Monoclinic Cd2GeSiO6 from first principles

Cd2GeSiO6 was modelled from Zn2SnSiO6 (P21/c; itself made from MgSiO3 by substitution) by replacing Sn by Ge, then replacing Zn by Cd.

How was it computed?
r2SCAN: meta-GGA DFT (VASP), gave the structure
HSE06: hybrid DFT (VASP), at the r2SCAN geometry
PBEsol: plane-wave DFT (GPAW), relaxed for itself

Computing times, on virtual CPUs of a shared Intel Xeon server
Method | k-points | One run
r2SCAN (VASP) | 5×4×3 | not given
r2SCAN (GPAW) | 5×4×3 | 6.3 min on 8 CPUs
PBEsol (GPAW) | 5×4×3 | 2.4 min on 8 CPUs
mBJ (VASP) | 5×4×3 | not given
HSE06 (VASP) | 3×2×2 | not given
One run is the wall time to compute the 20-atom cell from scratch, at fixed geometry with those k-points, plus any analysis of its bands, orbitals and charges, which differs between methods.

What does the calculation predict?
Method | Band gap (eV) | Formation energy (eV/atom) | Volume per atom (Å³) | Harmonic-mean electron mass (m_e)
r2SCAN | 2.61 | −1.859 | 9.77 | 0.251
HSE06 | 3.68 | n/a | n/a | n/a
PBEsol | 1.85 | −1.700 | 9.79 | 0.230

In r2SCAN the gap is direct; the valence edge is mainly O p; the conduction edge is mainly O s, Cd s and Ge s.

What is known of its stability?
At 0 K, the machine-learned potential MACE-MPA-0 finds no imaginary vibration in a supercell of 80 atoms.

Where are the atoms?
The crystal is monoclinic (P21/c). Its primitive cell in POSCAR format:
Cd2GeSiO6
1.0
-5.1529 0 0.0027
0 -5.1836 0
5.1491 0 7.3143
O Si Cd Ge
12 2 4 2
Direct
0.8344 0.2222 0.0396
0.2409 0.291 0.961
0.1656 0.7222 0.4604
0.7591 0.791 0.539
0.1656 0.7778 0.9604
0.7591 0.709 0.039
0.8344 0.2778 0.5396
0.2409 0.209 0.461
0.6815 0.4829 0.7571
0.6815 0.0171 0.2571
0.3185 0.9829 0.7429
0.3185 0.5171 0.2429
0 0 0.5
0 0.5 0
0.2443 0.5269 0.7498
0.2443 0.9731 0.2498
0.7557 0.0269 0.7502
0.7557 0.4731 0.2502
0.5 0.5 0.5
0.5 0 0